Relaxed structures: LiIn2

Films of LiIn2 with (0001) faces were cut to different thicknesses. Each has the bulk's composition, and bare surfaces. The in-plane lattice was held at the bulk's, and all atoms relaxed.

The (0001) surface of LiIn2 (P-3m1), 7.2 Å film, relaxed in PBE (GPAW):
3
Lattice="3.3322 0 0 -1.6661 2.8858 0 0 0 17.5808" pbc="T T F"
In 0 1.924 6.367
Li 0 0 8.79
In 1.666 0.962 11.214

The (0001) surface of LiIn2 (P-3m1), 14.4 Å film, relaxed in PBE (GPAW):
6
Lattice="3.3322 0 0 -1.6661 2.8858 0 0 0 24.8013" pbc="T T F"
In 0 1.924 6.302
Li 0 0 8.764
In 1.666 0.962 11.075
In 0 1.924 13.726
Li 0 0 16.037
In 1.666 0.962 18.499

The (0001) surface of LiIn2 (P-3m1), 21.7 Å film, relaxed in PBE (GPAW):
9
Lattice="3.3322 0 0 -1.6661 2.8858 0 0 0 32.0219" pbc="T T F"
In 0 1.924 6.301
Li 0 0 8.76
In 1.666 0.962 11.057
In 0 1.924 13.701
Li 0 0 16.011
In 1.666 0.962 18.321
In 0 1.924 20.965
Li 0 0 23.262
In 1.666 0.962 25.721
